Magnetic moments of HgCrO3 (P4/mbm)

The starting structure is that of CdTiO3 (Pna21), with Ti replaced by Cr, and Cd replaced by Hg.

VASP relaxed the atoms and the lattice in PBE+U, with PBE PAW potentials (O, Cr_pv, Hg), a 520 eV cutoff, Gaussian smearing of 0.05 eV, U = 3.7 eV on Cr d and 4×4×3 k-points along the computed cell's own vectors. r2SCAN was run once at that geometry, with no U, from the same starting spins. Its potential for Cr has the 3p shell in the core. The spins are collinear and spin–orbit coupling is left out, so no moment has an orbital part. An atom's moment is the part within a sphere round it, so the atoms' moments needn't add up to the cell's. In a test, such moments on V to Ni lay typically 0.2 to 0.4 μB from measured ordered moments. In a test, a search of spin orders like the one below ended with antiparallel spins for three in four known antiferromagnets, and with parallel ones for seven in eight ferromagnets.

Computing times, on virtual CPUs of a shared Intel Xeon server
Method | k-points | Work | Runs | Total CPU time
PBE+U (VASP) | 4×4×3 | 1 cell of 20 atoms, relaxed | 19 | 4.8 h
r2SCAN (VASP) | 4×4×3 | 1 cell of 20 atoms, fixed geometry | 1 | 41 min
A total includes any relaxation, mostly from another method's geometry, and further runs for band edges, spin states, other properties or references, whose cells and meshes can differ.

In a metal, r2SCAN tends to overstate moments. The PBE+U formation energy is against the pure elements, each relaxed by the same method but with no U on Cr. It includes the fitted corrections of Wang et al. (2021) that the Materials Project uses: −0.687 eV for each O and −1.999 eV for each Cr. In a test on known compounds, such values lay typically 0.05 eV per atom from measured enthalpies, and over 0.18 in one case of ten. It doesn't show whether the crystal is stable against other compounds.

Property | Method and value
Net spin moment of the 20-atom cell | PBE+U gives 8.00 μB, r2SCAN gives 8.00 μB
Formation energy | PBE+U gives −1.323 eV/atom
Volume | PBE+U gives 11.59 Å³ per atom

In PBE+U the state given has parallel spins, and no gap or one of under 0.1 eV. Its spins started with sizes of 4 μB on Cr. The crystal was first relaxed from a start with parallel spins, and two other patterns of signs were then tried at that geometry. The first state is the one given. The nearest other had antiparallel spins that cancel, and lay 142 meV per atom of Cr above it. An order that wasn't tried may lie lower. The relaxation kept the symmetry of the atoms and their starting spins. Any distortions of under 0.02 Å were then averaged out. The crystal started in the space group Pna21 and ended in P4/mbm.

The crystal is tetragonal (P4/mbm). Its 20-atom cell in JSON:
{"lattice_angstrom": [[5.5563, 0.0, 0.0], [0.0, 5.5563, 0.0], [0.0, 0.0, 7.5054]], "species": ["O", "O", "O", "O", "O", "O", "O", "O", "O", "O", "O", "O", "Cr", "Cr", "Cr", "Cr", "Hg", "Hg", "Hg", "Hg"], "fractional": [[0.1763, 0.8237, 0.999], [0.8237, 0.1763, 0.499], [0.6763, 0.6763, 0.999], [0.3237, 0.3237, 0.499], [0.1763, 0.8237, 0.499], [0.8237, 0.1763, 0.999], [0.6763, 0.6763, 0.499], [0.3237, 0.3237, 0.999], [0.5, 0.0, 0.249], [0.5, 0.0, 0.749], [0.0, 0.5, 0.249], [0.0, 0.5, 0.749], [0.0, 0.5, 0.499], [0.0, 0.5, 0.999], [0.5, 0.0, 0.499], [0.5, 0.0, 0.999], [0.5, 0.5, 0.749], [0.5, 0.5, 0.249], [0.0, 0.0, 0.749], [0.0, 0.0, 0.249]]}

Spin moments in μB, in the same order of atoms:
PBE+U: −0.18 −0.18 −0.18 −0.18 −0.18 −0.18 −0.18 −0.18 −0.27 −0.27 −0.27 −0.27 2.65 2.65 2.65 2.65 −0.03 −0.03 −0.03 −0.03
r2SCAN: −0.11 −0.11 −0.11 −0.11 −0.11 −0.11 −0.11 −0.11 −0.21 −0.21 −0.21 −0.21 2.40 2.40 2.40 2.40 −0.01 −0.01 −0.01 −0.01